Crystal record: MgHgZn3Se5 (Imm2)

MgHgZn3Se5 was modelled from MgCdZn3Se5 (Imm2; itself made from CdZn4Se5 by substitution) by replacing Cd by Hg.

Method
We optimised the atoms and lattice with plane-wave HSE06 in VASP, keeping the symmetry. For comparison we relaxed it with r2SCAN (VASP) and the machine-learned potential PET-MAD-S 1.6.

Computing times, on virtual CPUs of a shared Intel Xeon server
Method | k-points | One run
HSE06 (VASP) | 4×4×4 | 23 min on 16 CPUs
r2SCAN (VASP) | 7×7×7 | 2 min on 12 CPUs
rSCAN (VASP) | 7×7×7 | 14 min on 6 CPUs
TASK (VASP) | 7×7×7 | 31 min on 4 CPUs
PET-MAD-S 1.6 | n/a | under 1 s on 1 CPU
One run is the wall time to compute the 10-atom cell from scratch, at fixed geometry with those k-points, plus any analysis of its bands, orbitals and charges, which differs between methods. Semilocal runs correct the energies, forces and stresses of HSE06 (VASP) for a coarse k-mesh, and a single run's time leaves them out.

Spin-orbit coupling is left out of the properties listed below, though the crystal holds Hg. The HSE06 k-mesh is coarse, which can put its gap about 0.05 eV off.

Properties
Property | HSE06 | r2SCAN | PET-MAD-S 1.6
Band gap (eV) | 1.73 | 1.23 | n/a
Formation energy (eV/atom) | −0.853 | −0.834 | −0.855
Volume per atom (Å³) | 24.94 | 24.69 | 24.72
Bulk modulus (GPa) | n/a | n/a | 55
Harmonic-mean electron mass (m_e) | n/a | 0.122 | n/a
Harmonic-mean hole mass (m_e) | n/a | 0.35 | n/a

In HSE06 the gap is direct; the valence edge is mainly Se p; the conduction edge is mainly Se s and Zn s. PBEsol in the program VASP disagrees on the band gap, giving 0.71 eV. The hybrid DD-PBE0 in the program VASP has no result, as it needs a permittivity, and no sound one was reached.

Stability
At 0 K, PET-MAD-S 1.6 finds no imaginary vibration in a supercell of 40 atoms.

Structure
The crystal is orthorhombic (Imm2). Its primitive cell in extended XYZ format, in Å:
10
Lattice="0 -4.1198 0 -4.1201 0 0 2.06 -2.0599 -14.6914" pbc="T T T"
Mg 0 -4.12 -8.76
Zn 0 -4.12 -3.073
Zn -2.06 -2.06 -5.85
Zn -2.06 -2.06 -11.672
Se -2.06 -4.12 -7.24
Se 0 -2.06 -10.282
Se -2.06 -4.12 -13.048
Se -2.06 -4.12 -1.699
Se 0 -2.06 -4.461
Hg -2.06 -2.06 -0.027